Relaxed structures: HfPd8Al2

Films of HfPd8Al2 were cut with (001) or (010) faces. Each has the bulk's composition, and bare surfaces. Indices refer to the conventional cell of the ordered crystal (Immm). The in-plane lattice was held at the bulk's, and all atoms relaxed.

The (010) surface of HfPd8Al2 (Immm), 10.3 Å film, relaxed in r2SCAN:
33
Lattice="12.2502 0 0 0 4.0241 0 0 0 22.8426" pbc="T T F"
Pd 1.847 0 6.666
Pd 10.403 0 6.666
Pd 0 2.012 6.776
Pd 4.34 0 7.84
Pd 7.91 0 7.84
Al 2.285 2.012 8.024
Al 9.965 2.012 8.024
Hf 6.125 2.012 8.122
Pd 0 2.012 9.419
Pd 2.063 0 9.508
Pd 10.187 0 9.508
Pd 4.131 2.012 9.87
Pd 8.119 2.012 9.87
Pd 6.125 0 10.003
Hf 0 0 11.421
Al 3.827 0 11.421
Al 8.423 0 11.421
Pd 1.852 2.012 11.421
Pd 10.398 2.012 11.421
Pd 6.125 0 12.84
Pd 4.131 2.012 12.973
Pd 8.119 2.012 12.973
Pd 2.063 0 13.335
Pd 10.187 0 13.335
Pd 0 2.012 13.423
Hf 6.125 2.012 14.721
Al 2.285 2.012 14.819
Al 9.965 2.012 14.819
Pd 4.34 0 15.002
Pd 7.91 0 15.002
Pd 0 2.012 16.067
Pd 1.847 0 16.177
Pd 10.403 0 16.177

The (010) surface of HfPd8Al2 (Immm), 10.3 Å film, relaxed in PBEsol:
33
Lattice="12.1663 0 0 0 4.0052 0 0 0 22.8426" pbc="T T F"
Pd 1.798 0 6.701
Pd 10.368 0 6.701
Pd 0 2.003 6.822
Pd 4.286 0 7.875
Pd 7.88 0 7.875
Al 2.299 2.003 8.034
Al 9.867 2.003 8.034
Hf 6.083 2.003 8.118
Pd 0 2.003 9.437
Pd 2.041 0 9.522
Pd 10.125 0 9.522
Pd 4.113 2.003 9.884
Pd 8.054 2.003 9.884
Pd 6.083 0 9.997
Hf 0 0 11.421
Al 3.806 0 11.421
Al 8.36 0 11.421
Pd 1.845 2.003 11.421
Pd 10.321 2.003 11.421
Pd 6.083 0 12.846
Pd 4.113 2.003 12.959
Pd 8.054 2.003 12.959
Pd 2.041 0 13.321
Pd 10.125 0 13.321
Pd 0 2.003 13.406
Hf 6.083 2.003 14.725
Al 2.299 2.003 14.809
Al 9.867 2.003 14.809
Pd 4.286 0 14.967
Pd 7.88 0 14.967
Pd 0 2.003 16.021
Pd 1.798 0 16.141
Pd 10.368 0 16.141
